Crystal record: Ge6TeSeS4 (Cm)

Ge6TeSeS4 was built from GeTe (R3m) by replacing 83.3% of the Te by Se in an ordered pattern, then replacing 80% of the Se by S in an ordered pattern.

Method
We optimised the atoms and lattice with plane-wave PBEsol in GPAW, keeping the symmetry.

Computing times, on virtual CPUs of a shared Intel Xeon server
Method | k-points | One run
PBEsol (GPAW) | 5×5×4 | 4.5 min on 2 CPUs
PBE0 (VASP) | 3×3×2 | not given
One run is the wall time to compute the 12-atom cell from scratch, at fixed geometry with those k-points, plus any analysis of its bands, orbitals and charges, which differs between methods.

The formation energy's elemental references include the S8 molecule.

Structure
The crystal is monoclinic (Cm). Its primitive cell in extended XYZ format, in Å:
12
Lattice="-3.8693 -4.4369 -3.2841 1.9078 5.5694 -3.2841 5.7904 -3.3431 0.0342" pbc="T T T"
Ge 3.786 -2.186 -6.472
Ge 0.145 2.311 -3.275
Ge -1.929 -1.281 -3.275
Ge 3.863 2.117 -3.177
Ge 1.76 -1.016 -3.278
Ge 0.098 -4.403 -3.177
Te 3.836 -2.215 -1.825
S 3.807 -0.001 -5.163
S 1.905 -3.296 -5.163
S -0.014 -2.149 -1.9
S 1.854 1.087 -1.9
Se -0.017 0.01 -5.141

Ge has 4 S at 2.51 to 3.10, 1 Se at 2.67 to 2.97 and 1 Te at 2.80 to 2.97 Å.

Properties
Formation energy (eV/atom): PBEsol gives −0.236
Volume per atom (Å³): PBEsol gives 21.11

Local-orbital rev-vdW-DF2 in the program CP2K disagrees on the volume per atom, giving 23.29 Å³. The machine-learned potential PET-MAD-S 1.6 has no result, as it relaxes the crystal to another structure.